WCuAl4 (P4/mmm)

This crystal was modelled from MoCuAl4 (P4/mmm; itself made from Al2Cu by substitution) by replacing Mo by W.

Method
Structure relaxed by r2SCAN in our DFT code. Relaxed separately: PBEsol (our DFT code).

Computing times, on virtual CPUs of a shared AMD EPYC server
Method | k-points | One run
r2SCAN (our DFT code) | 10×10×6 | 53 s on 1 CPU
PBEsol (our DFT code) | 10×10×6 | 22 s on 1 CPU
MGGAC (VASP) | 10×10×6 | not given
r2SCAN+SOC (our DFT code) | 10×10×6 | 63 s on 1 CPU
HSE06 (our DFT code) | 8×8×5 | 67 s on 2 CPUs
One run is the wall time to compute the 6-atom cell from scratch, at fixed geometry with those k-points, plus any analysis of its bands, orbitals and charges, which differs between methods.

The plasma energy is the unscreened one, from the bands' slopes on the Fermi surface, which was sampled on a fine grid of its own, and not on the k-mesh. It is not the plasmon's energy, which is shifted by transitions between bands. Among metals that have been measured, Drude fits to optical data mostly come within 10% of such values for simple and noble metals. They are up to about 40% lower for transition metals and their compounds, and lower still for strongly correlated ones. The mean over directions is a root mean square. Spin-orbit coupling can matter with W: in tests on metals with 5d elements, it lowered the plasma energy by 5% typically and 17% at most. The resistivity is only the part that phonons cause in a perfect, ordered crystal, by the Boltzmann equation with harmonic phonons and no thermal expansion. In tests, half of 74 compounds measured 1.1 to 2 times r2SCAN's value, or 1.2 to 2.1 times PBEsol's, in part from their defects. A quarter measured more, carbides often several times as much, and a few about a third less than was computed. Spin-orbit coupling is left out, and can matter with W: in tests with Ta, W, Re, Ir and Pt, leaving it out put the resistivity 4 to 36% low. The mean over directions is the inverse of the mean conductivity, and is near a polycrystal's value.

Structure
The crystal is tetragonal (P4/mmm). Its primitive cell in POSCAR format:
WCuAl4
1.0
3.9537 0 0
0 3.9537 0
0 0 6.541
Al Cu W
4 1 1
Direct
0 0.5 0.2305
0.5 0 0.2305
0.5 0 0.7695
0 0.5 0.7695
0.5 0.5 0
0 0 0.5

Properties
Formation energy (eV/atom): r2SCAN gives 0.147, PBEsol gives 0.170
Volume per atom (Å³): r2SCAN gives 17.04, PBEsol gives 16.93
Resistivity from phonons at 300 K (mean over directions), in μΩ cm: r2SCAN gives 22.1, PBEsol gives 22.3
Drude plasma energy (mean over directions), in eV: r2SCAN gives 4.41, PBEsol gives 4.43

It has no band gap in r2SCAN. It has none in HSE06 either. The force field EAM disagrees on the volume per atom, giving 19.25 Å³.

Stability
At 0 K, r2SCAN finds no imaginary vibration in a supercell of 108 atoms, though the machine-learned potential MACE-MPA-0 finds it unstable against strain. In r2SCAN it is unstable against its elements.